Relaxed structures: FeAsO4

In FeAsO4, one Fe atom in 8 was replaced by Ti, Co or Ni. All runs used one cell of 48 atoms, in which the atoms and the lattice relaxed.

Ti substituting for Fe in FeAsO4 (P21/c), 1 in 8, spin-polarized, not the ground state, relaxed in r2SCAN:
48
Lattice="-3.1496 0.0031 7.3486 5.0199 8.1348 -0.012 -5.0611 8.1604 0.0014" pbc="T T T"
O 0.534 13.283 0.141
O 0.584 5.125 0.159
As -3.536 6.515 0.492
As 1.519 6.505 0.547
O -1.6 8.791 0.83
O 3.561 8.82 0.806
O -2.025 6.038 1.03
O 3.057 6.031 1.033
Fe -1.034 4.437 1.252
Fe -1.063 12.546 1.263
O -2.441 3.225 1.785
O 0.825 7.323 1.835
O -4.286 7.37 1.767
O -2.525 11.391 1.825
Ti -5.645 8.477 2.381
Fe -0.599 8.461 2.393
O -4.659 9.963 2.74
O 0.358 10.063 2.718
O -0.059 12.875 2.844
O -0.092 4.675 2.872
As 1.908 10.583 3.097
As -3.101 10.576 3.159
O 2.842 9.153 3.436
O -2.196 9.175 3.517
O -0.984 7.107 3.847
O -5.993 7.152 3.822
As -5.085 5.713 4.217
As -0.06 5.704 4.199
O -3.078 3.426 4.468
O -3.2 11.552 4.503
O -3.542 6.237 4.627
O 1.503 6.203 4.575
Fe 2.435 7.799 4.917
Fe -2.57 7.82 4.985
O -0.7 4.925 5.54
O -4.012 8.953 5.54
O 1.017 8.965 5.496
O -0.77 13.079 5.514
Fe -2.12 3.753 6.07
Fe -2.193 11.889 6.09
O -6.235 10.299 6.352
O -1.207 10.283 6.381
O -6.655 7.543 6.525
O -1.583 7.526 6.561
As -4.705 9.783 6.821
As 0.351 9.82 6.76
O -3.741 3.057 7.17
O -3.775 11.17 7.209

Ti substituting for Fe in FeAsO4 (P21/c), 1 in 8, spin-polarized, not the ground state, relaxed in PBEsol:
48
Lattice="-3.148 -0.0005 7.3251 5.0444 8.1491 -0.0044 -5.0736 8.1672 -0.0091" pbc="T T T"
O 0.577 5.127 0.145
O 0.536 13.286 0.133
As -3.542 6.511 0.473
As 1.526 6.51 0.535
O -1.599 8.784 0.837
O 3.59 8.817 0.815
O -2.019 6.032 1.012
O 3.08 6.024 1.018
Fe -1.032 4.442 1.249
Fe -1.065 12.566 1.258
O -2.421 3.218 1.769
O 0.841 7.325 1.849
O -4.297 7.366 1.762
O -2.508 11.408 1.806
Ti -5.642 8.486 2.369
Fe -0.575 8.473 2.387
O -4.655 9.967 2.725
O 0.377 10.07 2.705
O -0.069 4.663 2.85
O -0.051 12.869 2.827
As 1.935 10.592 3.099
As -3.089 10.587 3.154
O 2.882 9.158 3.448
O -2.166 9.191 3.523
O -0.997 7.113 3.816
O -6.022 7.16 3.79
As -5.103 5.719 4.192
As -0.053 5.715 4.18
O -3.086 3.443 4.464
O -3.197 11.591 4.498
O -3.549 6.242 4.608
O 1.522 6.225 4.57
Fe 2.44 7.812 4.913
Fe -2.58 7.82 4.96
O -0.696 4.93 5.534
O -4.008 8.971 5.496
O 1.033 8.982 5.464
O -0.781 13.103 5.508
Fe -2.105 3.753 6.048
Fe -2.18 11.896 6.071
O -6.247 10.317 6.337
O -1.201 10.31 6.377
O -6.674 7.568 6.486
O -1.57 7.551 6.526
As 0.374 9.841 6.75
As -4.702 9.793 6.801
O -3.728 3.066 7.152
O -3.758 11.188 7.191

Co substituting for Fe in FeAsO4 (P21/c), 1 in 8, spin-polarized, not the ground state, relaxed in r2SCAN:
48
Lattice="-3.1413 0.0106 7.3112 5.0379 8.126 0.0097 -5.0543 8.1362 0.007" pbc="T T T"
O 0.568 5.113 0.14
O 0.582 13.237 0.182
As 1.52 6.486 0.524
As -3.543 6.518 0.551
O 3.507 8.719 0.847
O -1.548 8.76 0.802
O -1.996 6.003 0.975
O 3.052 5.952 0.951
Fe -1.024 4.416 1.262
Fe -1.02 12.524 1.271
O -2.44 3.252 1.817
O 0.85 7.29 1.832
O -2.464 11.35 1.806
O -4.227 7.293 1.869
Fe -0.563 8.451 2.374
Co -5.598 8.521 2.459
O 0.385 10.049 2.691
O -0.038 4.681 2.847
O -4.647 10.032 2.761
O -0.088 12.817 2.874
As -3.074 10.562 3.146
As 1.926 10.564 3.126
O -2.16 9.164 3.497
O 2.863 9.181 3.498
O -6.023 7.139 3.82
O -0.981 7.09 3.809
As -5.104 5.733 4.18
As -0.045 5.702 4.183
O -3.127 3.445 4.462
O -3.087 11.58 4.473
O -3.551 6.221 4.604
O 1.497 6.218 4.607
Fe -2.579 7.797 4.925
Fe 2.448 7.816 4.936
O -0.722 4.9 5.489
O -3.987 8.974 5.476
O 1.033 8.967 5.501
O -0.729 13.062 5.508
Fe -2.145 3.735 6.039
Fe -2.119 11.878 6.072
O -6.212 10.29 6.329
O -1.156 10.296 6.396
O -6.671 7.527 6.512
O -1.599 7.518 6.503
As -4.673 9.782 6.773
As 0.379 9.753 6.833
O -3.715 3.017 7.186
O -3.744 11.172 7.153

Co substituting for Fe in FeAsO4 (P21/c), 1 in 8, spin-polarized, not the ground state, relaxed in PBEsol:
48
Lattice="-3.1434 0.0125 7.2881 5.0566 8.1387 0.0183 -5.0781 8.152 0.0003" pbc="T T T"
O 0.55 5.12 0.123
O 0.564 13.256 0.168
As -3.567 6.525 0.538
As 1.52 6.49 0.516
O -1.558 8.753 0.809
O 3.527 8.704 0.855
O -2.008 6.004 0.971
O 3.063 5.951 0.954
Fe -1.039 4.428 1.26
Fe -1.041 12.547 1.269
O -2.442 3.248 1.789
O 0.848 7.296 1.84
O -2.471 11.358 1.784
O -4.267 7.285 1.879
Co -5.618 8.533 2.443
Fe -0.552 8.469 2.367
O 0.387 10.057 2.693
O -0.037 4.67 2.831
O -4.67 10.039 2.76
O -0.091 12.815 2.86
As -3.083 10.573 3.143
As 1.942 10.577 3.128
O -2.15 9.176 3.502
O 2.896 9.193 3.504
O -0.996 7.109 3.784
O -6.057 7.165 3.793
As -0.044 5.722 4.165
As -5.122 5.754 4.15
O -3.127 3.474 4.453
O -3.093 11.623 4.467
O -3.557 6.242 4.58
O 1.512 6.241 4.588
Fe -2.597 7.811 4.912
Fe 2.449 7.832 4.931
O -3.991 8.999 5.446
O -0.722 4.921 5.49
O 1.049 8.996 5.475
O -0.733 13.099 5.506
Fe -2.13 3.742 6.018
Fe -2.108 11.9 6.052
O -6.231 10.321 6.308
O -1.153 10.328 6.386
O -6.695 7.565 6.478
O -1.594 7.555 6.475
As -4.681 9.808 6.761
As 0.394 9.781 6.828
O -3.735 11.196 7.147
O -3.7 3.028 7.18

Ni substituting for Fe in FeAsO4 (P21/c), 1 in 8, spin-polarized, not the ground state, relaxed in r2SCAN:
48
Lattice="-3.1241 -0.0404 7.3056 5.0341 8.1356 -0.0372 -4.9766 8.0999 -0.0287" pbc="T T T"
O 0.599 5.131 0.127
O 0.583 13.224 0.111
As 1.543 6.507 0.522
As -3.552 6.487 0.551
O 3.621 8.701 0.697
O -1.509 8.724 0.765
O -2.012 5.978 1.009
O 3.064 5.981 1.004
Fe -0.985 4.409 1.229
Fe -0.985 12.461 1.258
O -2.392 3.181 1.7
O 0.858 7.298 1.826
O -2.4 11.312 1.798
O -4.145 7.301 1.908
Ni -5.63 8.302 2.393
Fe -0.56 8.456 2.364
O -4.676 10.011 2.61
O 0.434 10.042 2.626
O -0.032 4.679 2.824
O 0.027 12.807 2.809
As 2.004 10.519 2.983
As -3.14 10.477 3.065
O 2.894 9.068 3.329
O -2.157 9.114 3.447
O -0.92 7.083 3.816
O -5.889 7.098 3.873
As -4.989 5.654 4.202
As 0.004 5.685 4.167
O -2.968 3.384 4.362
O -3.088 11.489 4.421
O -3.441 6.124 4.644
O 1.562 6.187 4.559
Fe -2.514 7.761 4.902
Fe 2.486 7.795 4.892
O -3.946 8.89 5.438
O 1.101 8.979 5.36
O -0.646 4.888 5.491
O -0.68 13.004 5.452
Fe -2.09 3.728 5.986
Fe -2.093 11.802 5.979
O -6.138 10.223 6.284
O -1.098 10.229 6.276
O -6.652 7.472 6.528
O -1.546 7.483 6.495
As -4.608 9.703 6.741
As 0.454 9.739 6.726
O -3.684 3.029 7.079
O -3.664 11.08 7.125

Ni substituting for Fe in FeAsO4 (P21/c), 1 in 8, spin-polarized, not the ground state, relaxed in PBEsol:
48
Lattice="-3.1275 -0.0471 7.2779 5.0512 8.1473 -0.0395 -4.9935 8.1116 -0.0409" pbc="T T T"
O 0.578 5.14 0.102
O 0.568 13.235 0.089
As -3.577 6.491 0.544
As 1.541 6.511 0.508
O -1.503 8.705 0.747
O 3.641 8.681 0.696
O -2.022 5.971 0.999
O 3.072 5.974 0.991
Fe -0.999 4.419 1.219
Fe -1.003 12.477 1.243
O -2.386 3.162 1.669
O 0.858 7.296 1.836
O -2.402 11.311 1.758
O -4.154 7.3 1.924
Fe -0.55 8.469 2.343
Ni -5.634 8.318 2.382
O -4.704 10.027 2.581
O 0.431 10.048 2.615
O -0.026 4.663 2.8
O 0.014 12.804 2.787
As -3.149 10.479 3.044
As 2.016 10.525 2.972
O 2.915 9.065 3.329
O -2.153 9.113 3.425
O -0.931 7.097 3.785
O -5.927 7.121 3.853
As 0.012 5.7 4.142
As -5.013 5.667 4.181
O -2.976 3.411 4.349
O -3.087 11.524 4.397
O 1.582 6.208 4.538
O -3.449 6.139 4.619
Fe -2.529 7.764 4.873
Fe 2.498 7.815 4.871
O 1.127 8.984 5.321
O -3.949 8.914 5.376
O -0.684 13.03 5.449
O -0.647 4.903 5.481
Fe -2.079 11.809 5.945
Fe -2.076 3.728 5.958
O -6.151 10.242 6.246
O -1.083 10.246 6.221
O -6.682 7.497 6.49
O -1.553 7.518 6.461
As -4.608 9.716 6.706
As 0.471 9.749 6.71
O -3.667 3.029 7.062
O -3.646 11.089 7.102
